Relaxed structures: LaPtAsO

In LaPtAsO, every As atom was replaced by P or Bi. Each began in the structure of LaPtAsO, and the atoms and the lattice relaxed within its symmetry.

LaPtAsO (P4/nmm), unstable to distortion according to a learned potential, relaxed in PBEsol (VASP):
{"group": "P4/nmm", "origin": 2, "cell": {"a": 4.233, "c": 8.095}, "sites": [["As", "2c", 0.25, 0.25, 0.163], ["La", "2c", 0.25, 0.25, 0.6383], ["O", "2b", 0.25, 0.75, 0.5], ["Pt", "2a", 0.25, 0.75, 0]]}

LaPtBiO (P4/nmm), unstable to distortion according to a learned potential, relaxed in PBEsol (VASP):
{"group": "P4/nmm", "origin": 2, "cell": {"a": 4.384, "c": 8.523}, "sites": [["Bi", "2c", 0.25, 0.25, 0.1853], ["La", "2c", 0.25, 0.25, 0.6241], ["O", "2b", 0.25, 0.75, 0.5], ["Pt", "2a", 0.25, 0.75, 0]]}

LaPtPO (P4/nmm), held on the lattice of LaPtAsO, relaxed in r2SCAN (VASP):
{"group": "P4/nmm", "origin": 2, "cell": {"a": 4.27, "c": 8.23}, "sites": [["La", "2c", 0.25, 0.25, 0.6391], ["O", "2b", 0.25, 0.75, 0.5], ["P", "2c", 0.25, 0.25, 0.1365], ["Pt", "2a", 0.25, 0.75, 0]]}

LaPtPO (P4/nmm), held on the lattice of LaPtAsO, relaxed in PBEsol (VASP):
{"group": "P4/nmm", "origin": 2, "cell": {"a": 4.233, "c": 8.095}, "sites": [["La", "2c", 0.25, 0.25, 0.6402], ["O", "2b", 0.25, 0.75, 0.5], ["P", "2c", 0.25, 0.25, 0.1408], ["Pt", "2a", 0.25, 0.75, 0]]}
